Relaxed structures: Ta5Cu

In Ta5Cu, a fraction x of the Cu atoms was replaced by Co. Every composition used one cell of 12 atoms with 2 of these sites, and the atoms and the lattice relaxed.

Ta5Cu (P2/m), relaxed in r2SCAN:
{"group": "P2/m", "cell": {"a": 4.477, "b": 4.477, "c": 5.585, "beta": 113.61}, "sites": [["Cu", "1e", 0.5, 0.5, 0], ["Ta", "1a", 0, 0, 0], ["Ta", "2m", 0.3364, 0, 0.673], ["Ta", "2n", 0.1598, 0.5, 0.3197]]}

Ta5Cu (P2/m), relaxed in PBEsol:
{"group": "P2/m", "cell": {"a": 4.47, "b": 4.473, "c": 5.507, "beta": 113.92}, "sites": [["Cu", "1e", 0.5, 0.5, 0], ["Ta", "1a", 0, 0, 0], ["Ta", "2m", 0.3363, 0, 0.6723], ["Ta", "2n", 0.1609, 0.5, 0.322]]}

Ta5Cu (P2/m), relaxed in HSE06:
{"group": "P2/m", "cell": {"a": 4.472, "b": 4.47, "c": 5.622, "beta": 113.41}, "sites": [["Cu", "1e", 0.5, 0.5, 0], ["Ta", "1a", 0, 0, 0], ["Ta", "2m", 0.3366, 0, 0.6731], ["Ta", "2n", 0.1593, 0.5, 0.3187]]}

Ta10CoCu (C2/m), spin-polarized, relaxed in PBEsol:
{"group": "C2/m", "cell": {"a": 8.949, "b": 8.95, "c": 5.447, "beta": 114.11}, "sites": [["Co", "2b", 0, 0.5, 0], ["Cu", "2a", 0, 0, 0], ["Ta", "4e", 0.25, 0.25, 0], ["Ta", "4i", 0.1674, 0.5, 0.6838], ["Ta", "4i", 0.172, 0, 0.6753], ["Ta", "8j", 0.0812, 0.2523, 0.3246]]}

Ta10CoCu (C2/m), spin-polarized, relaxed in HSE06:
{"group": "C2/m", "cell": {"a": 8.994, "b": 8.99, "c": 5.554, "beta": 113.88}, "sites": [["Co", "2b", 0, 0.5, 0], ["Cu", "2a", 0, 0, 0], ["Ta", "4e", 0.25, 0.25, 0], ["Ta", "4i", 0.1684, 0.5, 0.685], ["Ta", "4i", 0.1732, 0, 0.6807], ["Ta", "8j", 0.0812, 0.2526, 0.3247]]}

Ta5Co (P2/m), spin-polarized, relaxed in r2SCAN:
{"group": "P2/m", "cell": {"a": 4.513, "b": 4.496, "c": 5.466, "beta": 114.37}, "sites": [["Co", "1e", 0.5, 0.5, 0], ["Ta", "1a", 0, 0, 0], ["Ta", "2m", 0.3389, 0, 0.6779], ["Ta", "2n", 0.1589, 0.5, 0.3176]]}

Ta5Co (P2/m), spin-polarized, relaxed in PBEsol:
{"group": "P2/m", "cell": {"a": 4.487, "b": 4.473, "c": 5.392, "beta": 114.56}, "sites": [["Co", "1e", 0.5, 0.5, 0], ["Ta", "1a", 0, 0, 0], ["Ta", "2m", 0.3385, 0, 0.6768], ["Ta", "2n", 0.1601, 0.5, 0.3201]]}

Ta5Co (P2/m), spin-polarized, relaxed in HSE06:
{"group": "P2/m", "cell": {"a": 4.522, "b": 4.504, "c": 5.503, "beta": 114.24}, "sites": [["Co", "1e", 0.5, 0.5, 0], ["Ta", "1a", 0, 0, 0], ["Ta", "2m", 0.3388, 0, 0.6778], ["Ta", "2n", 0.158, 0.5, 0.3159]]}
